Relaxed structures: Ga2Al2BP5

In Ga2Al2BP5, every P atom was replaced by N or Sb. Each began in the structure of Ga2Al2BP5, and the atoms and the lattice relaxed within its symmetry.

Ga2Al2BP5 (R3m), relaxed in LDA (VASP):
{"group": "R3m", "cell": {"a": 3.705, "c": 45.93}, "sites": [["Al", "3a", 0, 0, 0.196], ["Al", "3a", 0, 0, 0.5992], ["B", "3a", 0, 0, 0.8009], ["Ga", "3a", 0, 0, 0.0019], ["Ga", "3a", 0, 0, 0.404], ["P", "3a", 0, 0, 0.0525], ["P", "3a", 0, 0, 0.247], ["P", "3a", 0, 0, 0.4547], ["P", "3a", 0, 0, 0.6502], ["P", "3a", 0, 0, 0.8435]]}

Ga2Al2BP5 (R3m), relaxed in r2SCAN+rVV10 (our DFT code):
{"group": "R3m", "cell": {"a": 3.734, "c": 46.176}, "sites": [["Al", "3a", 0, 0, 0.4009], ["Al", "3a", 0, 0, 0.8039], ["B", "3a", 0, 0, 0.1988], ["Ga", "3a", 0, 0, 0.5961], ["Ga", "3a", 0, 0, 0.9983], ["P", "3a", 0, 0, 0.1561], ["P", "3a", 0, 0, 0.35], ["P", "3a", 0, 0, 0.5453], ["P", "3a", 0, 0, 0.7529], ["P", "3a", 0, 0, 0.9476]]}

Ga2Al2BP5 (R3m), relaxed in r2SCAN-L (VASP):
{"group": "R3m", "cell": {"a": 3.738, "c": 46.163}, "sites": [["Al", "3a", 0, 0, 0.1961], ["Al", "3a", 0, 0, 0.5988], ["B", "3a", 0, 0, 0.8015], ["Ga", "3a", 0, 0, 0.0016], ["Ga", "3a", 0, 0, 0.404], ["P", "3a", 0, 0, 0.0523], ["P", "3a", 0, 0, 0.247], ["P", "3a", 0, 0, 0.4549], ["P", "3a", 0, 0, 0.6497], ["P", "3a", 0, 0, 0.8442]]}

Ga2Al2BP5 (R3m), relaxed in HSE06 (our DFT code):
{"group": "R3m", "cell": {"a": 3.741, "c": 46.296}, "sites": [["Al", "3a", 0, 0, 0.4011], ["Al", "3a", 0, 0, 0.804], ["B", "3a", 0, 0, 0.1986], ["Ga", "3a", 0, 0, 0.5959], ["Ga", "3a", 0, 0, 0.9984], ["P", "3a", 0, 0, 0.1561], ["P", "3a", 0, 0, 0.3502], ["P", "3a", 0, 0, 0.545], ["P", "3a", 0, 0, 0.7531], ["P", "3a", 0, 0, 0.9476]]}

Ga2Al2BN5 (R3m), unstable to distortion according to a learned potential, relaxed in PBEsol (our DFT code):
{"group": "R3m", "cell": {"a": 3.04, "c": 37.286}, "sites": [["Al", "3a", 0, 0, 0.1957], ["Al", "3a", 0, 0, 0.5973], ["B", "3a", 0, 0, 0.8042], ["Ga", "3a", 0, 0, 0.0006], ["Ga", "3a", 0, 0, 0.405], ["N", "3a", 0, 0, 0.052], ["N", "3a", 0, 0, 0.246], ["N", "3a", 0, 0, 0.4571], ["N", "3a", 0, 0, 0.6473], ["N", "3a", 0, 0, 0.8448]]}

Ga2Al2BN5 (R3m), unstable to distortion according to a learned potential, relaxed in r2SCAN+rVV10 (our DFT code):
{"group": "R3m", "cell": {"a": 3.036, "c": 37.185}, "sites": [["Al", "3a", 0, 0, 0.4027], ["Al", "3a", 0, 0, 0.8042], ["B", "3a", 0, 0, 0.1957], ["Ga", "3a", 0, 0, 0.5951], ["Ga", "3a", 0, 0, 0.9995], ["N", "3a", 0, 0, 0.155], ["N", "3a", 0, 0, 0.3528], ["N", "3a", 0, 0, 0.543], ["N", "3a", 0, 0, 0.754], ["N", "3a", 0, 0, 0.948]]}

Ga2Al2BN5 (R3m), unstable to distortion according to a learned potential, relaxed in r2SCAN-L (VASP):
{"group": "R3m", "cell": {"a": 3.046, "c": 37.294}, "sites": [["Al", "3a", 0, 0, 0.1958], ["Al", "3a", 0, 0, 0.5971], ["B", "3a", 0, 0, 0.8045], ["Ga", "3a", 0, 0, 0.0003], ["Ga", "3a", 0, 0, 0.405], ["N", "3a", 0, 0, 0.0519], ["N", "3a", 0, 0, 0.246], ["N", "3a", 0, 0, 0.4572], ["N", "3a", 0, 0, 0.6469], ["N", "3a", 0, 0, 0.8452]]}

Ga2Al2BN5 (R3m), unstable to distortion according to a learned potential, relaxed in HSE06 (our DFT code):
{"group": "R3m", "cell": {"a": 3.037, "c": 37.194}, "sites": [["Al", "3a", 0, 0, 0.1957], ["Al", "3a", 0, 0, 0.5972], ["B", "3a", 0, 0, 0.8043], ["Ga", "3a", 0, 0, 0.0004], ["Ga", "3a", 0, 0, 0.405], ["N", "3a", 0, 0, 0.052], ["N", "3a", 0, 0, 0.246], ["N", "3a", 0, 0, 0.4571], ["N", "3a", 0, 0, 0.6472], ["N", "3a", 0, 0, 0.845]]}

Ga2Al2BN5 (R3m), unstable to distortion according to a learned potential, relaxed in LDA (CP2K):
{"group": "R3m", "cell": {"a": 3.017, "c": 37.045}, "sites": [["Al", "3a", 0, 0, 0.4029], ["Al", "3a", 0, 0, 0.8041], ["B", "3a", 0, 0, 0.1957], ["Ga", "3a", 0, 0, 0.5949], ["Ga", "3a", 0, 0, 0.9996], ["N", "3a", 0, 0, 0.1549], ["N", "3a", 0, 0, 0.353], ["N", "3a", 0, 0, 0.5427], ["N", "3a", 0, 0, 0.754], ["N", "3a", 0, 0, 0.9481]]}

Ga2Al2BSb5 (R3m), relaxed in r2SCAN (our DFT code):
{"group": "R3m", "cell": {"a": 4.231, "c": 52.217}, "sites": [["Al", "3a", 0, 0, 0.4008], ["Al", "3a", 0, 0, 0.8036], ["B", "3a", 0, 0, 0.1994], ["Ga", "3a", 0, 0, 0.5965], ["Ga", "3a", 0, 0, 0.9983], ["Sb", "3a", 0, 0, 0.1555], ["Sb", "3a", 0, 0, 0.3497], ["Sb", "3a", 0, 0, 0.5458], ["Sb", "3a", 0, 0, 0.7526], ["Sb", "3a", 0, 0, 0.9478]]}

Ga2Al2BSb5 (R3m), relaxed in PBEsol (our DFT code):
{"group": "R3m", "cell": {"a": 4.208, "c": 52.088}, "sites": [["Al", "3a", 0, 0, 0.1963], ["Al", "3a", 0, 0, 0.5993], ["B", "3a", 0, 0, 0.8004], ["Ga", "3a", 0, 0, 0.0018], ["Ga", "3a", 0, 0, 0.4037], ["Sb", "3a", 0, 0, 0.0523], ["Sb", "3a", 0, 0, 0.2473], ["Sb", "3a", 0, 0, 0.4544], ["Sb", "3a", 0, 0, 0.6503], ["Sb", "3a", 0, 0, 0.8442]]}

Ga2Al2BSb5 (R3m), relaxed in LDA (VASP):
{"group": "R3m", "cell": {"a": 4.182, "c": 51.784}, "sites": [["Al", "3a", 0, 0, 0.1963], ["Al", "3a", 0, 0, 0.5995], ["B", "3a", 0, 0, 0.8001], ["Ga", "3a", 0, 0, 0.002], ["Ga", "3a", 0, 0, 0.4037], ["Sb", "3a", 0, 0, 0.0524], ["Sb", "3a", 0, 0, 0.2473], ["Sb", "3a", 0, 0, 0.4541], ["Sb", "3a", 0, 0, 0.6506], ["Sb", "3a", 0, 0, 0.8441]]}

Ga2Al2BSb5 (R3m), relaxed in r2SCAN+rVV10 (our DFT code):
{"group": "R3m", "cell": {"a": 4.213, "c": 52.057}, "sites": [["Al", "3a", 0, 0, 0.4007], ["Al", "3a", 0, 0, 0.8036], ["B", "3a", 0, 0, 0.1996], ["Ga", "3a", 0, 0, 0.5965], ["Ga", "3a", 0, 0, 0.9982], ["Sb", "3a", 0, 0, 0.1555], ["Sb", "3a", 0, 0, 0.3497], ["Sb", "3a", 0, 0, 0.5459], ["Sb", "3a", 0, 0, 0.7526], ["Sb", "3a", 0, 0, 0.9478]]}

Ga2Al2BSb5 (R3m), relaxed in r2SCAN-L (VASP):
{"group": "R3m", "cell": {"a": 4.232, "c": 52.232}, "sites": [["Al", "3a", 0, 0, 0.1964], ["Al", "3a", 0, 0, 0.599], ["B", "3a", 0, 0, 0.8007], ["Ga", "3a", 0, 0, 0.0014], ["Ga", "3a", 0, 0, 0.4038], ["Sb", "3a", 0, 0, 0.0522], ["Sb", "3a", 0, 0, 0.2473], ["Sb", "3a", 0, 0, 0.4544], ["Sb", "3a", 0, 0, 0.65], ["Sb", "3a", 0, 0, 0.8447]]}

Ga2Al2BSb5 (R3m), relaxed in HSE06 (our DFT code):
{"group": "R3m", "cell": {"a": 4.223, "c": 52.208}, "sites": [["Al", "3a", 0, 0, 0.1964], ["Al", "3a", 0, 0, 0.5991], ["B", "3a", 0, 0, 0.8007], ["Ga", "3a", 0, 0, 0.0016], ["Ga", "3a", 0, 0, 0.4036], ["Sb", "3a", 0, 0, 0.0522], ["Sb", "3a", 0, 0, 0.2473], ["Sb", "3a", 0, 0, 0.4544], ["Sb", "3a", 0, 0, 0.6501], ["Sb", "3a", 0, 0, 0.8445]]}
